BaAgIn2Ge (Imm2)

BaAgIn2Ge was built from BaMgIn2Ge (Imm2) by replacing Mg by Ag.

Method
PBEsol: plane-wave DFT (our DFT code), gave the structure
HSE06: hybrid DFT (our DFT code), relaxed for itself

Computing times, on virtual CPUs of a shared AMD EPYC server
Method | k-points | One run
PBEsol (our DFT code) | 8×8×8 | 58 s on 1 CPU
r2SCAN (our DFT code) | 8×8×8 | 1.7 min on 1 CPU
HSE12s (our DFT code) | 7×7×7 | 99 s on 6 CPUs
HSE06 (our DFT code) | 7×7×7 | 2.1 min on 6 CPUs
One run is the wall time to compute the 5-atom cell from scratch, at fixed geometry with those k-points, plus any analysis of its bands, orbitals and charges, which differs between methods.

PBEsol: This metal's shear constants change too much with the k-mesh or smearing to give. The plasma energy is the unscreened one, from the bands' slopes on the Fermi surface, which was sampled on a fine grid of its own, and not on the k-mesh. It is not the plasmon's energy, which is shifted by transitions between bands. Among metals that have been measured, Drude fits to optical data mostly come within 10% of such values for simple and noble metals. They are up to about 40% lower for transition metals and their compounds, and lower still for strongly correlated ones. The mean over directions is a root mean square. The resistivity is only the part that phonons cause in a perfect, ordered crystal, by the Boltzmann equation with harmonic phonons and no thermal expansion. In tests, half of 74 compounds measured 1.1 to 2 times r2SCAN's value, or 1.2 to 2.1 times PBEsol's, in part from their defects. A quarter measured more, carbides often several times as much, and a few about a third less than was computed. The mean over directions is the inverse of the mean conductivity, and is near a polycrystal's value. HSE06 tends to make a metal's bands too wide and its moments too large, so a GGA is often nearer to measurement.

Structure
The crystal is orthorhombic (Imm2). Its primitive cell in extended XYZ format, in Å:
5
Lattice="-4.7372 0 0 0 4.5301 0 2.3686 -2.265 -5.9013" pbc="T T T"
Ag -2.369 0 -3.128
Ge 0 0 -4.596
In -2.369 2.265 -1.412
In 0 2.265 -3.015
Ba -2.369 2.265 -5.866

Properties
Property | Method and value
Formation energy (eV/atom) | PBEsol gives −0.382, HSE06 gives −0.394
Volume per atom (Å³) | PBEsol gives 25.33, HSE06 gives 26.41
Resistivity from phonons at 300 K (mean over directions), in μΩ cm | PBEsol gives 34.2
Drude plasma energy (mean over directions), in eV | PBEsol gives 3.76

It has no band gap in PBEsol. It has none in HSE12s or HSE06 either. r2SCAN-L in the program VASP has no result, as it failed a test of convergence.

Stability
At 0 K, PBEsol finds no imaginary vibration in a supercell of 135 atoms.